Relaxed structures: MgCd2S3

In MgCd2S3, every Cd atom was replaced by Zn, Hg or Pb. Each began in the structure of MgCd2S3, and the atoms and the lattice relaxed within its symmetry.

MgCd2S3 (Pmn21), relaxed in PBEsol (VASP):
{"group": "Pmn2_1", "cell": {"a": 4.086, "b": 12.23, "c": 5.765}, "sites": [["Cd", "2a", 0, 0.2435, 0.9991], ["Cd", "2a", 0, 0.5854, 0.9992], ["Mg", "2a", 0, 0.9197, 0.002], ["S", "2a", 0, 0.077, 0.7383], ["S", "2a", 0, 0.4147, 0.7551], ["S", "2a", 0, 0.7569, 0.7564]]}

MgCd2S3 (Pmn21), relaxed in LDA (SIESTA):
{"group": "Pmn2_1", "cell": {"a": 4.058, "b": 12.128, "c": 5.727}, "sites": [["Cd", "2a", 0, 0.2446, 0.9993], ["Cd", "2a", 0, 0.5847, 0.9989], ["Mg", "2a", 0, 0.9186, 0.0028], ["S", "2a", 0, 0.0777, 0.7408], ["S", "2a", 0, 0.4148, 0.7534], ["S", "2a", 0, 0.7555, 0.7549]]}

MgZn2S3 (Pmn21), relaxed in PBEsol (VASP):
{"group": "Pmn2_1", "cell": {"a": 3.848, "b": 11.632, "c": 5.436}, "sites": [["Mg", "2a", 0, 0.9108, 0.0012], ["S", "2a", 0, 0.0902, 0.7694], ["S", "2a", 0, 0.4186, 0.7421], ["S", "2a", 0, 0.7398, 0.7414], ["Zn", "2a", 0, 0.2586, 0.9988], ["Zn", "2a", 0, 0.5796, 0.9971]]}

MgZn2S3 (Pmn21), relaxed in LDA (SIESTA):
{"group": "Pmn2_1", "cell": {"a": 3.832, "b": 11.605, "c": 5.409}, "sites": [["Mg", "2a", 0, 0.9107, 0.0009], ["S", "2a", 0, 0.0905, 0.7705], ["S", "2a", 0, 0.4189, 0.7414], ["S", "2a", 0, 0.7395, 0.7417], ["Zn", "2a", 0, 0.2596, 0.9988], ["Zn", "2a", 0, 0.5792, 0.9968]]}

MgHg2S3 (Pmn21), relaxed in LDA (SIESTA):
{"group": "Pmn2_1", "cell": {"a": 4.103, "b": 12.145, "c": 5.742}, "sites": [["Hg", "2a", 0, 0.2302, 0.0037], ["Hg", "2a", 0, 0.5757, 0.0054], ["Mg", "2a", 0, 0.9133, 0.9993], ["S", "2a", 0, 0.0696, 0.7283], ["S", "2a", 0, 0.4071, 0.7578], ["S", "2a", 0, 0.7505, 0.7555]]}

MgPb2S3 (Pmn21), relaxed in LDA (SIESTA):
{"group": "Pmn2_1", "cell": {"a": 4.083, "b": 16.735, "c": 4.128}, "sites": [["Mg", "2a", 0, 0.9252, 0.9441], ["Pb", "2a", 0, 0.2358, 0.8759], ["Pb", "2a", 0, 0.5884, 0.8762], ["S", "2a", 0, 0.0699, 0.814], ["S", "2a", 0, 0.4166, 0.8752], ["S", "2a", 0, 0.7745, 0.8645]]}

MgZn2S3 (Pmn21), held on the lattice of MgCd2S3, relaxed in PBEsol (VASP):
{"group": "Pmn2_1", "cell": {"a": 4.086, "b": 12.23, "c": 5.765}, "sites": [["Mg", "2a", 0, 0.9104, 0.0081], ["S", "2a", 0, 0.0909, 0.7699], ["S", "2a", 0, 0.4187, 0.7416], ["S", "2a", 0, 0.7397, 0.7403], ["Zn", "2a", 0, 0.2594, 0.9975], ["Zn", "2a", 0, 0.5799, 0.9925]]}

MgZn2S3 (Pmn21), held on the lattice of MgCd2S3, relaxed in LDA (SIESTA):
{"group": "Pmn2_1", "cell": {"a": 4.058, "b": 12.129, "c": 5.727}, "sites": [["Mg", "2a", 0, 0.9098, 0.0072], ["S", "2a", 0, 0.0913, 0.7706], ["S", "2a", 0, 0.4189, 0.7403], ["S", "2a", 0, 0.7387, 0.7396], ["Zn", "2a", 0, 0.2602, 0.9986], ["Zn", "2a", 0, 0.579, 0.9936]]}
